Relaxed structures: MoCo3

In MoCo3, every Mo atom was replaced by Cr, Mn or Ni. Each began in the structure of MoCo3, and the atoms and the lattice relaxed within its symmetry.

MoCo3 (Pm-3m), spin-polarized, relaxed in LDA (our DFT code):
{"group": "Pm-3m", "cell": {"a": 3.511}, "sites": [["Co", "3c", 0, 0.5, 0.5], ["Mo", "1a", 0, 0, 0]]}

MoCo3 (Pm-3m), spin-polarized, relaxed in OFR2 (VASP):
{"group": "Pm-3m", "cell": {"a": 3.545}, "sites": [["Co", "3c", 0, 0.5, 0.5], ["Mo", "1a", 0, 0, 0]]}

MoCo3 (Pm-3m), spin-polarized, relaxed in LAK (VASP) (doubtful):
{"group": "Pm-3m", "cell": {"a": 3.76}, "sites": [["Co", "3c", 0, 0.5, 0.5], ["Mo", "1a", 0, 0, 0]]}

CrCo3 (Pm-3m), relaxed in OFR2 (VASP):
{"group": "Pm-3m", "cell": {"a": 3.427}, "sites": [["Co", "3c", 0, 0.5, 0.5], ["Cr", "1a", 0, 0, 0]]}

MnCo3 (Pm-3m), spin-polarized, relaxed in OFR2 (VASP) (doubtful):
{"group": "Pm-3m", "cell": {"a": 3.471}, "sites": [["Co", "3c", 0, 0.5, 0.5], ["Mn", "1a", 0, 0, 0]]}

MnCo3 (Pm-3m), spin-polarized, relaxed in LAK (VASP):
{"group": "Pm-3m", "cell": {"a": 3.701}, "sites": [["Co", "3c", 0, 0.5, 0.5], ["Mn", "1a", 0, 0, 0]]}

NiCo3 (Pm-3m), spin-polarized, relaxed in LAK (VASP):
{"group": "Pm-3m", "cell": {"a": 3.577}, "sites": [["Co", "3c", 0, 0.5, 0.5], ["Ni", "1a", 0, 0, 0]]}

NiCo3 (Pm-3m), held on the lattice of MoCo3, spin-polarized, relaxed in r2SCAN (our DFT code):
{"group": "Pm-3m", "cell": {"a": 3.562}, "sites": [["Co", "3c", 0, 0.5, 0.5], ["Ni", "1a", 0, 0, 0]]}

NiCo3 (Pm-3m), held on the lattice of MoCo3, spin-polarized, relaxed in PBEsol (VASP):
{"group": "Pm-3m", "cell": {"a": 3.541}, "sites": [["Co", "3c", 0, 0.5, 0.5], ["Ni", "1a", 0, 0, 0]]}

NiCo3 (Pm-3m), held on the lattice of MoCo3, spin-polarized, relaxed in LDA (our DFT code):
{"group": "Pm-3m", "cell": {"a": 3.511}, "sites": [["Co", "3c", 0, 0.5, 0.5], ["Ni", "1a", 0, 0, 0]]}

NiCo3 (Pm-3m), held on the lattice of MoCo3, spin-polarized, relaxed in OFR2 (VASP):
{"group": "Pm-3m", "cell": {"a": 3.545}, "sites": [["Co", "3c", 0, 0.5, 0.5], ["Ni", "1a", 0, 0, 0]]}

NiCo3 (Pm-3m), held on the lattice of MoCo3, spin-polarized, relaxed in LAK (VASP) (doubtful: a control may not isolate what it is meant to, or may not be quite as described):
{"group": "Pm-3m", "cell": {"a": 3.629}, "sites": [["Co", "3c", 0, 0.5, 0.5], ["Ni", "1a", 0, 0, 0]]}
